Computed properties of KMg2Cd2As3 (R-3m)

The starting structure is a calculated one, made by putting other elements into a structure from the Materials Project or the Crystallography Open Database and relaxing it with the learned potential PET-OMat.

How was it computed?
HSE06: hybrid DFT (our DFT code), gave the structure
r2SCAN: meta-GGA DFT (our DFT code), relaxed for itself
PET-MAD-S 1.6: machine-learned potential, relaxed for itself

Computing times, on virtual CPUs of a shared AMD EPYC server
Method | k-points | One run
HSE06 (our DFT code) | 7×7×7 | 34 s on 12 CPUs
HSE06 (VASP) | 4×4×4 | not given
r2SCAN (our DFT code) | 7×7×7 | 79 s on 1 CPU
r2SCAN+D3(BJ) (VASP) | 7×7×7 | not given
HISS (our DFT code) | 4×4×4 | 44 s on 2 CPUs
PET-MAD-S 1.6 | n/a | under 1 s on 1 CPU
One run is the wall time to compute the 8-atom cell from scratch, at fixed geometry with those k-points, plus any analysis of its bands, orbitals and charges, which differs between methods. Semilocal runs correct the energies, forces and stresses of HSE06 (VASP) for a coarse k-mesh, and a single run's time leaves them out.

Where are the atoms?
{"space_group": "R-3m (No. 166, hexagonal axes)", "abc_angstrom": [4.455, 4.455, 36.167], "angles": [90, 90, 120], "sites": [["Mg", "6c", 0, 0, 0.198], ["K", "3a", 0, 0, 0], ["As", "3b", 0, 0, 0.5], ["As", "6c", 0, 0, 0.2697], ["Cd", "6c", 0, 0, 0.4125]]}

What is known of its stability?
At 0 K, PBEsol in our DFT code finds no imaginary vibration at the zone centre.

What does the calculation predict?
Property | HSE06 | r2SCAN | PET-MAD-S 1.6
Band gap (eV) | 0.81 | 0.61 | n/a
Formation energy (eV/atom) | −0.566 | −0.600 | −0.609
Volume per atom (Å³) | 25.91 | 25.66 | 25.43
Bulk modulus (GPa) | n/a | n/a | 40
Harmonic-mean electron mass (m_e) | n/a | 0.067 | n/a
Harmonic-mean hole mass (m_e) | n/a | 0.12 | n/a

In HSE06 the gap is direct; the valence edge is mainly As p. Local-orbital LDA in the program CP2K disagrees on the band gap, giving 0.00 eV. SOGGA typically makes a semiconductor's gap 1.2 eV too narrow. SOGGA in the program VASP disagrees on the band gap, giving 0.08 eV.